Relaxed structures: CdSnO3

Biaxial strain was applied to CdSnO3 in the (001) plane. Positive strain is tensile. Indices refer to the conventional cell of the ordered crystal (C2/m). The atoms and the rest of the lattice relaxed, so that the only stress is the imposed one.

CdSnO3 (C2/m), unstable to distortion according to a learned potential, relaxed in LDA (VASP):
{"group": "C2/m", "cell": {"a": 13.924, "b": 3.259, "c": 6.164, "beta": 105.14}, "sites": [["Cd", "4i", 0.0789, 0, 0.7627], ["O", "4i", 0.021, 0.5, 0.2785], ["O", "4i", 0.1716, 0, 0.1068], ["O", "4i", 0.1822, 0, 0.5502], ["Sn", "4i", 0.1641, 0.5, 0.3031]]}

CdSnO3 (C2/m), -2% biaxial strain in the (001) plane, relaxed in LDA (VASP):
{"group": "C2/m", "cell": {"a": 13.645, "b": 3.194, "c": 6.351, "beta": 104.6}, "sites": [["Cd", "4i", 0.0887, 0, 0.7862], ["O", "4i", 0.0155, 0.5, 0.2668], ["O", "4i", 0.1777, 0, 0.1209], ["O", "4i", 0.1799, 0, 0.5489], ["Sn", "4i", 0.1621, 0.5, 0.3112]]}

CdSnO3 (C2/m), -1% biaxial strain in the (001) plane, relaxed in LDA (VASP):
{"group": "C2/m", "cell": {"a": 13.784, "b": 3.227, "c": 6.258, "beta": 104.96}, "sites": [["Cd", "4i", 0.0836, 0, 0.7735], ["O", "4i", 0.0183, 0.5, 0.2732], ["O", "4i", 0.1744, 0, 0.1134], ["O", "4i", 0.1812, 0, 0.5493], ["Sn", "4i", 0.1631, 0.5, 0.3067]]}

CdSnO3 (C2/m), +1% biaxial strain in the (001) plane, relaxed in LDA (VASP):
{"group": "C2/m", "cell": {"a": 14.063, "b": 3.292, "c": 6.088, "beta": 105.38}, "sites": [["Cd", "4i", 0.0755, 0, 0.7546], ["O", "4i", 0.0229, 0.5, 0.2828], ["O", "4i", 0.1689, 0, 0.1027], ["O", "4i", 0.1832, 0, 0.5518], ["Sn", "4i", 0.1645, 0.5, 0.3013]]}

CdSnO3 (C2/m), +2% biaxial strain in the (001) plane, relaxed in LDA (VASP):
{"group": "C2/m", "cell": {"a": 14.2, "b": 3.324, "c": 6.019, "beta": 105.51}, "sites": [["Cd", "4i", 0.0726, 0, 0.7487], ["O", "4i", 0.0246, 0.5, 0.2864], ["O", "4i", 0.1667, 0, 0.0996], ["O", "4i", 0.1841, 0, 0.5537], ["Sn", "4i", 0.1649, 0.5, 0.3002]]}

CdSnO3 (C2/m), +2% biaxial strain in the (001) plane, other dimensions held, relaxed in LDA (VASP):
{"group": "C2/m", "cell": {"a": 14.202, "b": 3.324, "c": 6.172, "beta": 105.43}, "sites": [["Cd", "4i", 0.0757, 0, 0.7585], ["O", "4i", 0.0222, 0.5, 0.2864], ["O", "4i", 0.1649, 0, 0.1084], ["O", "4i", 0.1841, 0, 0.5553], ["Sn", "4i", 0.1633, 0.5, 0.3061]]}
